Relaxed structures: Sc2RuNi

In Sc2RuNi, every Ni atom was replaced by Co, Pd or Ir. Each began in the structure of Sc2RuNi, and the atoms and the lattice relaxed within its symmetry.

Sc2RuNi (P4/mmm), relaxed in AM05 (VASP):
{"group": "P4/mmm", "cell": {"a": 3.175, "c": 6.188}, "sites": [["Ni", "1c", 0.5, 0.5, 0], ["Ru", "1d", 0.5, 0.5, 0.5], ["Sc", "2g", 0, 0, 0.2518]]}

Sc2RuCo (P4/mmm), relaxed in AM05 (VASP):
{"group": "P4/mmm", "cell": {"a": 3.13, "c": 6.219}, "sites": [["Co", "1c", 0.5, 0.5, 0], ["Ru", "1d", 0.5, 0.5, 0.5], ["Sc", "2g", 0, 0, 0.2468]]}

Sc2RuCo (P4/mmm), relaxed in BEEF-vdW (VASP):
{"group": "P4/mmm", "cell": {"a": 3.18, "c": 6.318}, "sites": [["Co", "1c", 0.5, 0.5, 0], ["Ru", "1d", 0.5, 0.5, 0.5], ["Sc", "2g", 0, 0, 0.2471]]}

Sc2RuCo (P4/mmm), relaxed in r2SCAN+SOC (our DFT code):
{"group": "P4/mmm", "cell": {"a": 3.154, "c": 6.281}, "sites": [["Co", "1c", 0.5, 0.5, 0], ["Ru", "1d", 0.5, 0.5, 0.5], ["Sc", "2g", 0, 0, 0.2472]]}

Sc2RuPd (P4/mmm), relaxed in AM05 (VASP):
{"group": "P4/mmm", "cell": {"a": 3.226, "c": 6.37}, "sites": [["Pd", "1c", 0.5, 0.5, 0], ["Ru", "1d", 0.5, 0.5, 0.5], ["Sc", "2g", 0, 0, 0.2617]]}

Sc2RuPd (P4/mmm), relaxed in BEEF-vdW (VASP):
{"group": "P4/mmm", "cell": {"a": 3.277, "c": 6.494}, "sites": [["Pd", "1c", 0.5, 0.5, 0], ["Ru", "1d", 0.5, 0.5, 0.5], ["Sc", "2g", 0, 0, 0.2632]]}

Sc2RuIr (P4/mmm), relaxed in AM05 (VASP):
{"group": "P4/mmm", "cell": {"a": 3.169, "c": 6.369}, "sites": [["Ir", "1c", 0.5, 0.5, 0], ["Ru", "1d", 0.5, 0.5, 0.5], ["Sc", "2g", 0, 0, 0.2545]]}

Sc2RuIr (P4/mmm), relaxed in BEEF-vdW (VASP):
{"group": "P4/mmm", "cell": {"a": 3.219, "c": 6.465}, "sites": [["Ir", "1c", 0.5, 0.5, 0], ["Ru", "1d", 0.5, 0.5, 0.5], ["Sc", "2g", 0, 0, 0.2546]]}

Sc2RuIr (P4/mmm), relaxed in r2SCAN+SOC (our DFT code):
{"group": "P4/mmm", "cell": {"a": 3.195, "c": 6.42}, "sites": [["Ir", "1c", 0.5, 0.5, 0], ["Ru", "1d", 0.5, 0.5, 0.5], ["Sc", "2g", 0, 0, 0.2543]]}

Sc2RuIr (P4/mmm), relaxed in HSE06 (our DFT code):
{"group": "P4/mmm", "cell": {"a": 3.19, "c": 6.404}, "sites": [["Ir", "1c", 0.5, 0.5, 0], ["Ru", "1d", 0.5, 0.5, 0.5], ["Sc", "2g", 0, 0, 0.2558]]}

Sc2RuPd (P4/mmm), held on the lattice of Sc2RuNi, relaxed in r2SCAN (our DFT code):
{"group": "P4/mmm", "cell": {"a": 3.2, "c": 6.232}, "sites": [["Pd", "1c", 0.5, 0.5, 0], ["Ru", "1d", 0.5, 0.5, 0.5], ["Sc", "2g", 0, 0, 0.2604]]}

Sc2RuPd (P4/mmm), held on the lattice of Sc2RuNi, relaxed in AM05 (VASP):
{"group": "P4/mmm", "cell": {"a": 3.175, "c": 6.188}, "sites": [["Pd", "1c", 0.5, 0.5, 0], ["Ru", "1d", 0.5, 0.5, 0.5], ["Sc", "2g", 0, 0, 0.26]]}

Sc2RuPd (P4/mmm), held on the lattice of Sc2RuNi, relaxed in BEEF-vdW (VASP):
{"group": "P4/mmm", "cell": {"a": 3.224, "c": 6.291}, "sites": [["Pd", "1c", 0.5, 0.5, 0], ["Ru", "1d", 0.5, 0.5, 0.5], ["Sc", "2g", 0, 0, 0.2611]]}

Sc2RuPd (P4/mmm), held on the lattice of Sc2RuNi, relaxed in r2SCAN+SOC (our DFT code):
{"group": "P4/mmm", "cell": {"a": 3.2, "c": 6.231}, "sites": [["Pd", "1c", 0.5, 0.5, 0], ["Ru", "1d", 0.5, 0.5, 0.5], ["Sc", "2g", 0, 0, 0.2604]]}

Sc2RuPd (P4/mmm), held on the lattice of Sc2RuNi, relaxed in HSE06 (our DFT code):
{"group": "P4/mmm", "cell": {"a": 3.202, "c": 6.245}, "sites": [["Pd", "1c", 0.5, 0.5, 0], ["Ru", "1d", 0.5, 0.5, 0.5], ["Sc", "2g", 0, 0, 0.2616]]}
